Relaxed structures: Ni4In3Bi3

The amount of Mn in Ni4In3Bi3 was varied, by putting it in place of one Ni atom (site 3 of 4) in cells of 20 and 10 atoms. In each cell the atoms and the lattice relaxed.

Ni4In3Bi3 (Pm), relaxed in HSE12s:
{"group": "Pm", "cell": {"a": 5.0, "b": 4.232, "c": 9.518, "beta": 97.48}, "sites": [["Bi", "1a", 0.0661, 0, 0.0315], ["Bi", "1a", 0.3844, 0, 0.3676], ["Bi", "1b", 0.9263, 0.5, 0.4752], ["In", "1a", 0.7164, 0, 0.722], ["In", "1b", 0.3004, 0.5, 0.779], ["In", "1b", 0.6041, 0.5, 0.1268], ["Ni", "1a", 0.1808, 0, 0.6107], ["Ni", "1a", 0.8618, 0, 0.2761], ["Ni", "1b", 0.1344, 0.5, 0.2194], ["Ni", "1b", 0.8251, 0.5, 0.8917]]}

Ni4In3Bi3 (Pm), relaxed in HSE06:
{"group": "Pm", "cell": {"a": 5.0, "b": 4.237, "c": 9.561, "beta": 97.5}, "sites": [["Bi", "1a", 0.0682, 0, 0.0309], ["Bi", "1a", 0.3859, 0, 0.3679], ["Bi", "1b", 0.9268, 0.5, 0.4752], ["In", "1a", 0.7173, 0, 0.7222], ["In", "1b", 0.2992, 0.5, 0.7794], ["In", "1b", 0.6024, 0.5, 0.1267], ["Ni", "1a", 0.1835, 0, 0.6105], ["Ni", "1a", 0.8632, 0, 0.2754], ["Ni", "1b", 0.1309, 0.5, 0.2199], ["Ni", "1b", 0.8226, 0.5, 0.8919]]}

Mn substituting for Ni (site 3 of 4) in Ni4In3Bi3 (Pm), 12.5% Mn, spin-polarized, relaxed in PBEsol:
20
Lattice="-5.0139 4.1721 0.3853 -5.0139 -4.1721 0.3853 4.4593 0 9.2833" pbc="T T T"
Bi -4.63 0.111 0.666
Bi -9.644 -0.111 1.051
In -2.087 -2.086 1.361
In -2.109 2.086 1.452
Ni -4.536 -2.086 2.382
Ni -4.526 2.086 2.549
Ni -0.834 0.004 2.686
Ni -5.848 -0.004 3.071
Bi -3.269 -0.028 3.826
Bi -8.283 0.028 4.211
Bi -0.64 -2.086 4.635
Bi -0.637 2.086 4.592
Ni 0.59 -0.005 5.85
Ni -4.424 0.005 6.235
In -1.826 0.061 7.014
In -1.826 4.111 7.014
In -3.988 -2.086 7.823
In -3.907 2.086 7.824
Mn -1.305 -2.086 8.726
Ni -1.43 2.086 8.674

Mn substituting for Ni (site 3 of 4) in Ni4In3Bi3 (Pm), 12.5% Mn, spin-polarized, relaxed in HSE06 (doubtful):
20
Lattice="-5.0006 4.2557 0.4099 -5.0006 -4.2557 0.4099 4.4149 0 9.4513" pbc="T T T"
Bi -4.59 0.257 0.77
Bi -4.59 3.999 0.77
In -2.081 -2.128 1.377
In -2.125 2.128 1.688
Ni -4.542 -2.128 2.261
Ni -4.528 2.128 2.714
Ni -0.816 0.03 2.806
Ni -5.817 -0.03 3.216
Bi -3.281 -4.173 3.898
Bi -3.281 -0.083 3.898
Bi -0.626 -2.128 4.716
Bi -0.67 2.128 4.666
Ni 0.566 0.006 5.886
Ni -4.435 -0.006 6.296
In -1.816 0.106 7.123
In -1.816 4.149 7.123
In -4.043 -2.128 7.877
In -3.965 2.128 7.884
Ni -1.485 2.128 8.813
Mn -1.335 -2.128 9.065

Mn substituting for Ni (site 3 of 4) in Ni4In3Bi3 (Pm), 25% Mn, spin-polarized, relaxed in PBEsol:
10
Lattice="0 -4.1164 0 -5.3666 0 0.4168 0.6697 0 -9.2214" pbc="T T T"
Bi -4.559 0 -8.723
In -1.386 -2.058 -7.802
Ni -4.036 -2.058 -6.835
Ni -0.118 0 -6.618
Bi -2.712 0 -5.771
Bi 0.151 -2.058 -4.659
In -2.02 0 -2.911
Ni -4.678 0 -2.255
Mn -0.553 -2.058 -1.812
In -3.239 -2.058 -1.248

Mn substituting for Ni (site 3 of 4) in Ni4In3Bi3 (Pm), 25% Mn, spin-polarized, relaxed in HSE12s (doubtful):
10
Lattice="0 -4.2599 0 -5.6595 0 0.1086 0.1734 0 -9.2627" pbc="T T T"
Bi -5.327 0 -9.033
In -1.795 -2.13 -7.862
Ni -4.529 -2.13 -7.244
Ni -0.535 0 -6.621
Bi -3.258 0 -5.934
Bi -0.238 -2.13 -4.844
In -2.289 0 -3.104
Ni -5.035 0 -2.741
Mn -0.763 -2.13 -1.765
In -3.573 -2.13 -1.254

Mn substituting for Ni (site 3 of 4) in Ni4In3Bi3 (Pm), 25% Mn, spin-polarized, relaxed in HSE06 (doubtful):
10
Lattice="0 -4.1517 0 -5.5822 0 0.2982 0.4853 0 -9.3181" pbc="T T T"
Bi -4.899 0 -8.814
In -1.546 -2.076 -7.928
Ni -4.216 -2.076 -7.083
Ni -0.297 0 -6.632
Bi -2.967 0 -5.89
Bi 0.02 -2.076 -4.83
In -2.195 0 -3.053
Ni -4.969 0 -2.477
Mn -0.682 -2.076 -1.728
In -3.492 -2.076 -1.324
